Relaxed structures: ScInAl2N4

In ScInAl2N4, every In atom was replaced by Ga or Y. Each began in the structure of ScInAl2N4, and the atoms and the lattice relaxed within its symmetry.

ScInAl2N4 (P4/mmm), unstable to distortion according to a learned potential, relaxed in r2SCAN:
{"group": "P4/mmm", "cell": {"a": 3.085, "c": 8.717}, "sites": [["Al", "2g", 0, 0, 0.2444], ["In", "1d", 0.5, 0.5, 0.5], ["N", "1a", 0, 0, 0], ["N", "1b", 0, 0, 0.5], ["N", "2h", 0.5, 0.5, 0.2454], ["Sc", "1c", 0.5, 0.5, 0]]}

ScYAl2N4 (P4/mmm), unstable to distortion according to a learned potential, relaxed in r2SCAN:
{"group": "P4/mmm", "cell": {"a": 3.164, "c": 8.863}, "sites": [["Al", "2g", 0, 0, 0.2358], ["N", "1a", 0, 0, 0], ["N", "1b", 0, 0, 0.5], ["N", "2h", 0.5, 0.5, 0.2385], ["Sc", "1c", 0.5, 0.5, 0], ["Y", "1d", 0.5, 0.5, 0.5]]}

ScYAl2N4 (P4/mmm), held on the lattice of ScInAl2N4, relaxed in r2SCAN:
{"group": "P4/mmm", "cell": {"a": 3.085, "c": 8.717}, "sites": [["Al", "2g", 0, 0, 0.2378], ["N", "1a", 0, 0, 0], ["N", "1b", 0, 0, 0.5], ["N", "2h", 0.5, 0.5, 0.2396], ["Sc", "1c", 0.5, 0.5, 0], ["Y", "1d", 0.5, 0.5, 0.5]]}
